Relaxed structures: Hf2W2C3

A uniaxial stress strained Hf2W2C3 along [0001]. Positive strain is tensile. Indices refer to the conventional cell of the ordered crystal (R-3m). The atoms and the rest of the lattice relaxed, so that the only stress is the imposed one.

Hf2W2C3 (R-3m), +0.5% uniaxial strain along [0001], relaxed in PBE:
{"group": "R-3m", "cell": {"a": 3.163, "c": 31.086}, "sites": [["C", "3a", 0, 0, 0], ["C", "6c", 0, 0, 0.2529], ["Hf", "6c", 0, 0, 0.1214], ["W", "6c", 0, 0, 0.3762]]}

Hf2W2C3 (R-3m), +1% uniaxial strain along [0001], relaxed in PBE:
{"group": "R-3m", "cell": {"a": 3.159, "c": 31.241}, "sites": [["C", "3a", 0, 0, 0], ["C", "6c", 0, 0, 0.253], ["Hf", "6c", 0, 0, 0.1213], ["W", "6c", 0, 0, 0.3762]]}

Hf2W2C3 (R-3m), +1.5% uniaxial strain along [0001], relaxed in PBE:
{"group": "R-3m", "cell": {"a": 3.156, "c": 31.396}, "sites": [["C", "3a", 0, 0, 0], ["C", "6c", 0, 0, 0.2531], ["Hf", "6c", 0, 0, 0.1211], ["W", "6c", 0, 0, 0.3761]]}

Hf2W2C3 (R-3m), +1.5% uniaxial strain along [0001], other dimensions held, relaxed in PBE:
{"group": "R-3m", "cell": {"a": 3.166, "c": 31.396}, "sites": [["C", "3a", 0, 0, 0], ["C", "6c", 0, 0, 0.2532], ["Hf", "6c", 0, 0, 0.1209], ["W", "6c", 0, 0, 0.3761]]}
